Al4AsS3 (I4/mmm)

This crystal was derived from Sc4AsS3 (I4/mmm) by replacing Sc by Al.

Structure relaxed by r2SCAN in our DFT code. Relaxed separately: PBEsol (our DFT code), the machine-learned potential PET-OMAD-S and r2SCAN+rVV10 (our DFT code).

Computing times, on virtual CPUs of a shared AMD EPYC server
Method | k-points | One run
r2SCAN (our DFT code) | 10×10×10 | 47 s on 1 CPU
PBEsol (our DFT code) | 10×10×10 | 31 s on 1 CPU
SCAN+rVV10 (VASP) | 10×10×10 | not given
r2SCAN+rVV10 (our DFT code) | 10×10×10 | 30 s on 1 CPU
HSE06 (our DFT code) | 8×8×8 | 38 s on 6 CPUs
HSE12 (our DFT code) | 8×8×8 | 42 s on 6 CPUs
PET-OMAD-S | n/a | under 1 s on 1 CPU
One run is the wall time to compute the 8-atom cell from scratch, at fixed geometry with those k-points, plus any analysis of its bands, orbitals and charges, which differs between methods.

The formation energy's elemental references include the S8 molecule. The density of states is a broadened average over interpolated bands, and can be 20% or more from the value at the Fermi level itself.

The crystal is tetragonal (I4/mmm). Its primitive cell in extended XYZ format, in Å:
8
Lattice="-2.5883 2.5883 5.1683 2.5883 -2.5883 5.1683 2.5883 2.5883 -5.1683" pbc="T T T"
S 0 0 5.168
S 0 2.588 2.584
S 2.588 0 2.584
Al 0 2.588 0
Al 2.588 0 0
Al 0 0 2.583
Al 0 0 7.754
As 0 0 0

Formation energy (eV/atom): r2SCAN gives −0.564, PBEsol gives −0.572, PET-OMAD-S gives −0.578, r2SCAN+rVV10 gives −0.615
Volume per atom (Å³): r2SCAN gives 17.31, PBEsol gives 17.04, PET-OMAD-S gives 16.90, r2SCAN+rVV10 gives 17.18
Bulk modulus (GPa): PBEsol gives 85, PET-OMAD-S gives 81
Density of states within 0.4 eV of E_F (states/eV per atom): r2SCAN gives 0.30, PBEsol gives 0.31, r2SCAN+rVV10 gives 0.30
Shear modulus (GPa): PBEsol gives 37, PET-OMAD-S gives 37
Debye temperature from elasticity (K): PBEsol gives 429, PET-OMAD-S gives 426

It has no band gap in r2SCAN. It has none in HSE06 or HSE12 either.

At 0 K, r2SCAN finds no imaginary vibration at the zone centre.